Relaxed structures: Si3Ge2Sn

Biaxial strain was applied to Si3Ge2Sn in the (0001) plane. Positive strain is tensile. Indices refer to the conventional cell of the ordered crystal (P3m1). The atoms and the rest of the lattice relaxed, so that the only stress is the imposed one.

Si3Ge2Sn (P3m1), relaxed in WC (Quantum ESPRESSO):
{"group": "P3m1", "cell": {"a": 4.026, "c": 9.868}, "sites": [["Ge", "1b", "1/3", "2/3", 0.4018], ["Ge", "1c", "2/3", "1/3", 0.0819], ["Si", "1a", 0, 0, 0.0049], ["Si", "1a", 0, 0, 0.7675], ["Si", "1c", "2/3", "1/3", 0.3254], ["Sn", "1b", "1/3", "2/3", 0.6686]]}

Si3Ge2Sn (P3m1), relaxed in LDA (CP2K):
{"group": "P3m1", "cell": {"a": 3.981, "c": 9.75}, "sites": [["Ge", "1b", "1/3", "2/3", 0.4025], ["Ge", "1c", "2/3", "1/3", 0.0818], ["Si", "1a", 0, 0, 0.0043], ["Si", "1a", 0, 0, 0.7665], ["Si", "1c", "2/3", "1/3", 0.3257], ["Sn", "1b", "1/3", "2/3", 0.6693]]}

Si3Ge2Sn (P3m1), -0.5% biaxial strain in the (0001) plane, relaxed in r2SCAN (VASP):
{"group": "P3m1", "cell": {"a": 4.012, "c": 9.909}, "sites": [["Ge", "1b", "1/3", "2/3", 0.4019], ["Ge", "1c", "2/3", "1/3", 0.0821], ["Si", "1a", 0, 0, 0.004], ["Si", "1a", 0, 0, 0.7682], ["Si", "1c", "2/3", "1/3", 0.3248], ["Sn", "1b", "1/3", "2/3", 0.6689]]}

Si3Ge2Sn (P3m1), -0.5% biaxial strain in the (0001) plane, relaxed in PBEsol (VASP):
{"group": "P3m1", "cell": {"a": 4.005, "c": 9.888}, "sites": [["Ge", "1b", "1/3", "2/3", 0.4019], ["Ge", "1c", "2/3", "1/3", 0.082], ["Si", "1a", 0, 0, 0.0044], ["Si", "1a", 0, 0, 0.7682], ["Si", "1c", "2/3", "1/3", 0.325], ["Sn", "1b", "1/3", "2/3", 0.6686]]}

Si3Ge2Sn (P3m1), -0.5% biaxial strain in the (0001) plane, relaxed in WC (Quantum ESPRESSO):
{"group": "P3m1", "cell": {"a": 4.006, "c": 9.89}, "sites": [["Ge", "1b", "1/3", "2/3", 0.402], ["Ge", "1c", "2/3", "1/3", 0.0822], ["Si", "1a", 0, 0, 0.0047], ["Si", "1a", 0, 0, 0.7679], ["Si", "1c", "2/3", "1/3", 0.3252], ["Sn", "1b", "1/3", "2/3", 0.6681]]}

Si3Ge2Sn (P3m1), -0.5% biaxial strain in the (0001) plane, relaxed in LDA (CP2K):
{"group": "P3m1", "cell": {"a": 3.961, "c": 9.77}, "sites": [["Ge", "1b", "1/3", "2/3", 0.4027], ["Ge", "1c", "2/3", "1/3", 0.0821], ["Si", "1a", 0, 0, 0.0041], ["Si", "1a", 0, 0, 0.7669], ["Si", "1c", "2/3", "1/3", 0.3254], ["Sn", "1b", "1/3", "2/3", 0.6689]]}

Si3Ge2Sn (P3m1), +0.5% biaxial strain in the (0001) plane, relaxed in r2SCAN (VASP):
{"group": "P3m1", "cell": {"a": 4.052, "c": 9.87}, "sites": [["Ge", "1b", "1/3", "2/3", 0.4016], ["Ge", "1c", "2/3", "1/3", 0.0815], ["Si", "1a", 0, 0, 0.0043], ["Si", "1a", 0, 0, 0.7674], ["Si", "1c", "2/3", "1/3", 0.3253], ["Sn", "1b", "1/3", "2/3", 0.6699]]}

Si3Ge2Sn (P3m1), +0.5% biaxial strain in the (0001) plane, relaxed in PBEsol (VASP):
{"group": "P3m1", "cell": {"a": 4.046, "c": 9.847}, "sites": [["Ge", "1b", "1/3", "2/3", 0.4014], ["Ge", "1c", "2/3", "1/3", 0.0813], ["Si", "1a", 0, 0, 0.0047], ["Si", "1a", 0, 0, 0.7673], ["Si", "1c", "2/3", "1/3", 0.3256], ["Sn", "1b", "1/3", "2/3", 0.6696]]}

Si3Ge2Sn (P3m1), +0.5% biaxial strain in the (0001) plane, relaxed in WC (Quantum ESPRESSO):
{"group": "P3m1", "cell": {"a": 4.046, "c": 9.847}, "sites": [["Ge", "1b", "1/3", "2/3", 0.4015], ["Ge", "1c", "2/3", "1/3", 0.0815], ["Si", "1a", 0, 0, 0.005], ["Si", "1a", 0, 0, 0.767], ["Si", "1c", "2/3", "1/3", 0.3257], ["Sn", "1b", "1/3", "2/3", 0.6692]]}

Si3Ge2Sn (P3m1), +0.5% biaxial strain in the (0001) plane, relaxed in LDA (CP2K):
{"group": "P3m1", "cell": {"a": 4.001, "c": 9.731}, "sites": [["Ge", "1b", "1/3", "2/3", 0.4023], ["Ge", "1c", "2/3", "1/3", 0.0815], ["Si", "1a", 0, 0, 0.0044], ["Si", "1a", 0, 0, 0.7661], ["Si", "1c", "2/3", "1/3", 0.3259], ["Sn", "1b", "1/3", "2/3", 0.6698]]}

Si3Ge2Sn (P3m1), +1% biaxial strain in the (0001) plane, relaxed in r2SCAN (VASP):
{"group": "P3m1", "cell": {"a": 4.072, "c": 9.851}, "sites": [["Ge", "1b", "1/3", "2/3", 0.4014], ["Ge", "1c", "2/3", "1/3", 0.0812], ["Si", "1a", 0, 0, 0.0044], ["Si", "1a", 0, 0, 0.767], ["Si", "1c", "2/3", "1/3", 0.3256], ["Sn", "1b", "1/3", "2/3", 0.6704]]}

Si3Ge2Sn (P3m1), +1% biaxial strain in the (0001) plane, relaxed in PBEsol (VASP):
{"group": "P3m1", "cell": {"a": 4.066, "c": 9.826}, "sites": [["Ge", "1b", "1/3", "2/3", 0.4012], ["Ge", "1c", "2/3", "1/3", 0.0811], ["Si", "1a", 0, 0, 0.0049], ["Si", "1a", 0, 0, 0.7669], ["Si", "1c", "2/3", "1/3", 0.3258], ["Sn", "1b", "1/3", "2/3", 0.6701]]}

Si3Ge2Sn (P3m1), +1% biaxial strain in the (0001) plane, relaxed in WC (Quantum ESPRESSO):
{"group": "P3m1", "cell": {"a": 4.066, "c": 9.827}, "sites": [["Ge", "1b", "1/3", "2/3", 0.4013], ["Ge", "1c", "2/3", "1/3", 0.0813], ["Si", "1a", 0, 0, 0.0052], ["Si", "1a", 0, 0, 0.7666], ["Si", "1c", "2/3", "1/3", 0.326], ["Sn", "1b", "1/3", "2/3", 0.6697]]}

Si3Ge2Sn (P3m1), +1% biaxial strain in the (0001) plane, relaxed in LDA (CP2K):
{"group": "P3m1", "cell": {"a": 4.021, "c": 9.712}, "sites": [["Ge", "1b", "1/3", "2/3", 0.4021], ["Ge", "1c", "2/3", "1/3", 0.0812], ["Si", "1a", 0, 0, 0.0046], ["Si", "1a", 0, 0, 0.7657], ["Si", "1c", "2/3", "1/3", 0.3262], ["Sn", "1b", "1/3", "2/3", 0.6703]]}

Si3Ge2Sn (P3m1), +1% biaxial strain in the (0001) plane, other dimensions held, relaxed in r2SCAN (VASP):
{"group": "P3m1", "cell": {"a": 4.072, "c": 9.888}, "sites": [["Ge", "1b", "1/3", "2/3", 0.4016], ["Ge", "1c", "2/3", "1/3", 0.0814], ["Si", "1a", 0, 0, 0.0043], ["Si", "1a", 0, 0, 0.7672], ["Si", "1c", "2/3", "1/3", 0.3254], ["Sn", "1b", "1/3", "2/3", 0.6703]]}

Si3Ge2Sn (P3m1), +1% biaxial strain in the (0001) plane, other dimensions held, relaxed in PBEsol (VASP):
{"group": "P3m1", "cell": {"a": 4.066, "c": 9.867}, "sites": [["Ge", "1b", "1/3", "2/3", 0.4014], ["Ge", "1c", "2/3", "1/3", 0.0812], ["Si", "1a", 0, 0, 0.0047], ["Si", "1a", 0, 0, 0.7671], ["Si", "1c", "2/3", "1/3", 0.3256], ["Sn", "1b", "1/3", "2/3", 0.67]]}

Si3Ge2Sn (P3m1), +1% biaxial strain in the (0001) plane, other dimensions held, relaxed in WC (Quantum ESPRESSO):
{"group": "P3m1", "cell": {"a": 4.066, "c": 9.868}, "sites": [["Ge", "1b", "1/3", "2/3", 0.4015], ["Ge", "1c", "2/3", "1/3", 0.0815], ["Si", "1a", 0, 0, 0.005], ["Si", "1a", 0, 0, 0.7668], ["Si", "1c", "2/3", "1/3", 0.3257], ["Sn", "1b", "1/3", "2/3", 0.6695]]}

Si3Ge2Sn (P3m1), +1% biaxial strain in the (0001) plane, other dimensions held, relaxed in LDA (CP2K):
{"group": "P3m1", "cell": {"a": 4.021, "c": 9.751}, "sites": [["Ge", "1b", "1/3", "2/3", 0.4023], ["Ge", "1c", "2/3", "1/3", 0.0814], ["Si", "1a", 0, 0, 0.0044], ["Si", "1a", 0, 0, 0.7659], ["Si", "1c", "2/3", "1/3", 0.3259], ["Sn", "1b", "1/3", "2/3", 0.6702]]}
